Relaxed structures: In2Ga5P2As5

One point defect at a time was put into In2Ga5P2As5: In vacancy (next to 4 As); P-on-In antisite (next to 4 As). The perfect cell has 28 atoms. Its lattice was held, and the atoms relaxed.

In2Ga5P2As5 (Imm2), relaxed in r2SCAN:
{"group": "Imm2", "cell": {"a": 4.042, "b": 4.049, "c": 40.281}, "sites": [["As", "2b", 0, 0.5, 0.0334], ["As", "2b", 0, 0.5, 0.184], ["As", "2b", 0, 0.5, 0.318], ["As", "2b", 0, 0.5, 0.4637], ["As", "2b", 0, 0.5, 0.6028], ["Ga", "2a", 0, 0, 0.2836], ["Ga", "2a", 0, 0, 0.4289], ["Ga", "2a", 0, 0, 0.5683], ["Ga", "2a", 0, 0, 0.7186], ["Ga", "2a", 0, 0, 0.9986], ["In", "2a", 0, 0, 0.1435], ["In", "2a", 0, 0, 0.8586], ["P", "2b", 0, 0.5, 0.7511], ["P", "2b", 0, 0.5, 0.8967]]}

In2Ga5P2As5 (Imm2), relaxed in PBEsol:
{"group": "Imm2", "cell": {"a": 4.035, "b": 4.042, "c": 40.13}, "sites": [["As", "2b", 0, 0.5, 0.0334], ["As", "2b", 0, 0.5, 0.1841], ["As", "2b", 0, 0.5, 0.3181], ["As", "2b", 0, 0.5, 0.4636], ["As", "2b", 0, 0.5, 0.603], ["Ga", "2a", 0, 0, 0.2836], ["Ga", "2a", 0, 0, 0.4287], ["Ga", "2a", 0, 0, 0.5684], ["Ga", "2a", 0, 0, 0.7187], ["Ga", "2a", 0, 0, 0.9985], ["In", "2a", 0, 0, 0.1436], ["In", "2a", 0, 0, 0.8586], ["P", "2b", 0, 0.5, 0.7511], ["P", "2b", 0, 0.5, 0.8966]]}

A neutral In vacancy (next to 4 As) in In2Ga5P2As5 (Imm2), 28-atom cell, relaxed in r2SCAN:
27
Lattice="-4.0422 4.049 0 -4.0422 -4.049 0 -2.0211 -2.0245 20.1404" pbc="T T T"
Ga -4.042 -4.049 0.029
As -6.057 0 1.435
As -2.028 0 1.435
Ga -2.021 -2.024 2.849
Ga -6.063 -2.024 2.85
P -4.041 -2.026 4.159
P -4.043 2.026 4.159
In -4.042 -4.049 5.713
In -4.042 0 5.71
As -6.063 -0.005 7.358
As -2.022 0.005 7.358
Ga -6.063 -2.024 8.777
Ga -2.021 -2.024 8.755
P -4.026 -2.025 10.074
P -4.059 2.025 10.074
Ga -4.042 -4.049 11.421
Ga -4.042 0 11.421
As -6.063 -3.855 12.824
As -6.063 -0.194 12.824
In -2.021 -2.024 14.346
As -7.901 -2.025 15.905
As -4.225 -2.024 15.905
Ga -4.042 -4.049 17.295
Ga -4.042 0 17.295
As -6.063 -4.069 18.75
As -6.063 0.02 18.75
Ga -6.063 -2.024 20.138

A neutral In vacancy (next to 4 As) in In2Ga5P2As5 (Imm2), 28-atom cell, relaxed in PBEsol:
27
Lattice="-4.035 4.0421 0 -4.035 -4.0421 0 -2.0175 -2.021 20.065" pbc="T T T"
Ga 0 0 0.003
As -6.035 -0.001 1.398
As -2.035 0.001 1.398
Ga -6.053 -2.021 2.832
Ga -2.018 -2.021 2.827
P -4.032 -2.026 4.148
P -4.038 2.026 4.148
In -4.035 -4.042 5.71
In -4.035 0 5.701
As -6.05 -0.015 7.366
As -2.02 0.015 7.366
Ga -6.053 -2.021 8.817
Ga -2.018 -2.021 8.754
P -3.998 -2.022 10.103
P -4.072 2.022 10.103
Ga -4.035 -4.042 11.458
Ga -4.035 0 11.458
As -6.053 -3.699 12.882
As -6.052 -0.343 12.882
In -2.018 -2.021 14.297
As -7.736 -2.021 15.73
As -4.369 -2.021 15.73
Ga -4.035 -4.042 17.142
Ga -4.035 0 17.143
As -6.052 -4.084 18.61
As -6.053 0.042 18.61
Ga -6.053 -2.021 19.991

A neutral P-on-In antisite (next to 4 As) in In2Ga5P2As5 (Imm2), 28-atom cell, relaxed in r2SCAN:
28
Lattice="-4.0422 4.049 0 -4.0422 -4.049 0 -2.0211 -2.0245 20.1404" pbc="T T T"
Ga -7.947 0.006 0.067
Ga -3.842 0.004 0.054
As -5.92 0.005 1.45
As -1.881 0.005 1.499
Ga -5.994 -2.007 2.876
Ga -5.989 2.018 2.876
P -3.999 -2.019 4.181
P -4 2.03 4.189
In -4.13 -4.038 5.715
In -4.12 0 5.718
As -6.175 0.003 7.361
As -2.132 0.01 7.37
Ga -2.217 -2.02 8.74
Ga -6.282 -2.016 8.758
P -4.264 -2.018 10.048
P -4.291 2.031 10.101
Ga -4.387 -4.01 11.374
Ga -4.385 -0.026 11.376
As -6.423 -3.99 12.797
As -6.425 -0.046 12.794
P -6.067 -2.018 14.124
In -2.074 -2.019 14.494
As -7.828 -2.02 15.794
As -4.064 -2.021 16.123
Ga -7.759 0.016 17.38
Ga -3.718 -0.008 17.379
As -5.779 -4.057 18.799
As -5.778 0.018 18.8

A neutral P-on-In antisite (next to 4 As) in In2Ga5P2As5 (Imm2), 28-atom cell, relaxed in PBEsol:
28
Lattice="-4.035 4.0421 0 -4.035 -4.0421 0 -2.0175 -2.021 20.065" pbc="T T T"
Ga -3.837 0.004 0.047
Ga -7.941 0.006 0.069
As -5.91 0.005 1.441
As -1.883 0.005 1.498
Ga -5.987 -2.002 2.871
Ga -5.982 2.012 2.87
P -3.992 -2.016 4.168
P -3.994 2.027 4.177
In -4.12 -4.031 5.696
In -4.108 0 5.696
As -6.159 0.002 7.333
As -2.124 0.01 7.343
Ga -6.272 -2.012 8.731
Ga -2.212 -2.018 8.711
P -4.252 -2.015 10.011
P -4.28 2.027 10.067
Ga -4.384 -4.004 11.334
Ga -4.383 -0.026 11.334
As -6.415 -3.987 12.753
As -6.415 -0.044 12.752
P -6.033 -2.015 14.093
In -2.07 -2.016 14.429
As -7.816 -2.016 15.733
As -4.083 -2.016 16.046
Ga -7.741 0.004 17.305
Ga -3.707 0.006 17.305
As -5.763 -4.055 18.721
As -5.763 0.023 18.722
